Relaxed structures: Hf2Pt2InBi

One point defect at a time was put into Hf2Pt2InBi: Hf vacancy; Bi-on-Hf antisite; Bi-on-Pt antisite. The perfect cell has 24 atoms. Its lattice was held, and the atoms relaxed.

Hf2Pt2InBi (I-42d), relaxed in r2SCAN:
{"group": "I-42d", "cell": {"a": 6.409, "c": 12.847}, "sites": [["Bi", "4b", 0, 0, 0.5], ["Hf", "8c", 0, 0, 0.2445], ["In", "4a", 0, 0, 0], ["Pt", "8d", 0.2455, 0.25, 0.125]]}

Hf2Pt2InBi (I-42d), relaxed in PBEsol:
{"group": "I-42d", "cell": {"a": 6.374, "c": 12.768}, "sites": [["Bi", "4b", 0, 0, 0.5], ["Hf", "8c", 0, 0, 0.2449], ["In", "4a", 0, 0, 0], ["Pt", "8d", 0.2458, 0.25, 0.125]]}

A neutral Hf vacancy in Hf2Pt2InBi (I-42d), 24-atom cell, relaxed in r2SCAN:
23
Lattice="-3.2044 -3.2044 -6.4233 -3.2044 -3.2044 6.4233 -6.4088 6.4088 0" pbc="T T T"
Pt -8.051 1.574 -4.882
Pt -4.653 -1.532 -4.681
Hf -6.474 -0.031 -3.165
Hf -9.571 3.145 -3.236
In -3.204 0 -2.935
Pt -4.944 1.646 -1.702
Pt -7.873 4.763 -1.702
Pt -8.025 -1.592 -1.581
Pt -11.201 1.592 -1.581
Hf -9.613 0 -0.099
Bi -3.221 -3.02 0.003
In -6.32 -0.02 -0.006
In -0.088 0.02 -0.006
Bi -3.188 3.02 0.003
Hf -6.409 3.204 0.016
Hf -6.409 -3.204 0.063
Pt -7.971 1.63 1.541
Pt -4.96 -1.673 1.742
Bi -9.613 0 3.061
Bi -3.204 0 3.151
Hf -6.451 0.06 3.187
In -6.409 3.204 3.196
Hf -9.548 3.235 3.258

A neutral Hf vacancy in Hf2Pt2InBi (I-42d), 24-atom cell, relaxed in PBEsol:
23
Lattice="-3.1871 -3.1871 -6.3838 -3.1871 -3.1871 6.3838 -6.3742 6.3742 0" pbc="T T T"
Pt -8.004 1.564 -4.855
Pt -4.632 -1.523 -4.653
Hf -9.522 3.13 -3.212
Hf -6.435 -0.029 -3.149
In -3.187 0 -2.922
Pt -4.914 1.639 -1.685
Pt -7.834 4.735 -1.685
Pt -7.982 -1.589 -1.572
Pt -11.141 1.589 -1.572
Hf -9.561 0 -0.097
Bi -3.205 -3.001 0.004
In -6.286 -0.023 -0.003
In -0.088 0.023 -0.003
Bi -3.169 3.001 0.004
Hf -6.374 3.187 0.012
Hf -6.374 -3.187 0.062
Pt -7.932 1.623 1.529
Pt -4.93 -1.664 1.731
Bi -9.561 0 3.043
Bi -3.187 0 3.124
Hf -6.414 0.057 3.172
Hf -9.5 3.216 3.235
In -6.374 3.187 3.176

A neutral Bi-on-Hf antisite in Hf2Pt2InBi (I-42d), 24-atom cell, relaxed in r2SCAN:
24
Lattice="-3.2044 -3.2044 -6.4233 -3.2044 -3.2044 6.4233 -6.4088 6.4088 0" pbc="T T T"
Pt -4.728 -1.552 -4.764
Pt -8.05 1.599 -4.806
Hf -9.62 3.187 -3.268
Bi -6.409 -3.204 -3.153
In -9.613 0 -3.209
In -3.204 0 -3.195
Hf -6.431 -0.003 -3.148
Pt -4.889 1.654 -1.68
Pt -7.929 4.755 -1.68
Pt -8.016 -1.557 -1.596
Pt -11.21 1.557 -1.596
Hf -9.613 0 -0.069
Bi -3.204 0 -0.091
Bi -9.623 -3.163 0.001
In -12.788 -0.01 0.001
In -6.438 0.01 0.001
Bi -9.603 3.163 0.001
Hf -6.409 -3.204 0.073
Hf -6.409 3.204 0.061
Pt -7.972 1.606 1.617
Pt -4.885 -1.653 1.659
Bi -9.613 0 3.142
Hf -6.402 0.018 3.155
Hf -9.591 3.208 3.276

A neutral Bi-on-Hf antisite in Hf2Pt2InBi (I-42d), 24-atom cell, relaxed in PBEsol:
24
Lattice="-3.1871 -3.1871 -6.3838 -3.1871 -3.1871 6.3838 -6.3742 6.3742 0" pbc="T T T"
Pt -8.004 1.59 -4.777
Pt -4.706 -1.545 -4.738
In -9.561 0 -3.189
In -3.187 0 -3.177
Hf -9.57 3.17 -3.244
Bi -6.374 -3.187 -3.138
Hf -6.395 -0.005 -3.131
Pt -4.86 1.644 -1.667
Pt -7.888 4.73 -1.667
Pt -7.974 -1.552 -1.587
Pt -11.148 1.552 -1.587
Hf -9.561 0 -0.064
Bi -3.187 0 -0.081
Bi -9.571 -3.148 0
In -12.718 -0.009 0.001
In -6.404 0.009 0.001
Bi -9.552 3.148 0
Hf -6.374 -3.187 0.068
Hf -6.374 3.187 0.059
Pt -4.855 -1.642 1.646
Pt -7.932 1.597 1.607
Bi -9.561 0 3.123
Hf -6.366 0.017 3.14
Hf -9.541 3.192 3.253

A neutral Bi-on-Pt antisite in Hf2Pt2InBi (I-42d), 24-atom cell, relaxed in r2SCAN:
24
Lattice="-3.2044 -3.2044 -6.4233 -3.2044 -3.2044 6.4233 -6.4088 6.4088 0" pbc="T T T"
Pt -8.105 1.443 -4.924
Pt -4.756 -1.597 -4.746
Bi -6.469 3.029 -3.308
Bi -6.369 -3.206 -3.163
Hf -6.441 -0.05 -3.151
Hf -9.484 3.133 -3.16
Pt -8.006 -1.639 -1.611
Bi -1.559 -1.096 -1.587
Pt -11.185 1.498 -1.648
Pt -4.857 1.554 -1.572
Hf -9.598 -0.103 -0.078
In -6.466 -0.047 -0.017
Bi -9.625 3.059 0.01
Hf -6.556 3.128 0.005
Hf -6.368 -3.213 0.059
In -12.613 0.186 0.233
Hf -3.4 0.197 0.162
Pt -4.841 -1.576 1.588
Pt -7.98 1.481 1.645
Hf -9.398 3.365 3.024
In -6.577 -3.021 3.077
Hf -6.42 -0.014 3.15
In -6.364 3.123 3.183
Bi -6.395 -0.023 6.405

A neutral Bi-on-Pt antisite in Hf2Pt2InBi (I-42d), 24-atom cell, relaxed in PBEsol:
24
Lattice="-3.1871 -3.1871 -6.3838 -3.1871 -3.1871 6.3838 -6.3742 6.3742 0" pbc="T T T"
Pt -8.051 1.441 -4.881
Pt -4.739 -1.594 -4.718
Bi -6.432 3.035 -3.274
Bi -6.342 -3.193 -3.142
Hf -6.407 -0.047 -3.134
Hf -9.449 3.116 -3.141
Pt -7.964 -1.632 -1.6
Bi -1.548 -1.094 -1.579
Pt -11.133 1.486 -1.636
Pt -4.827 1.55 -1.564
Hf -9.546 -0.1 -0.071
In -6.428 -0.048 -0.021
Bi -9.571 3.055 -0.008
Hf -6.505 3.114 0.01
Hf -6.339 -3.201 0.053
In -12.542 0.184 0.238
Hf -3.383 0.19 0.166
Pt -4.813 -1.577 1.576
Pt -7.935 1.476 1.625
Hf -9.344 3.341 2.992
In -6.545 -3.007 3.055
Hf -6.384 -0.015 3.131
In -6.331 3.106 3.169
Bi -6.358 -0.022 6.368
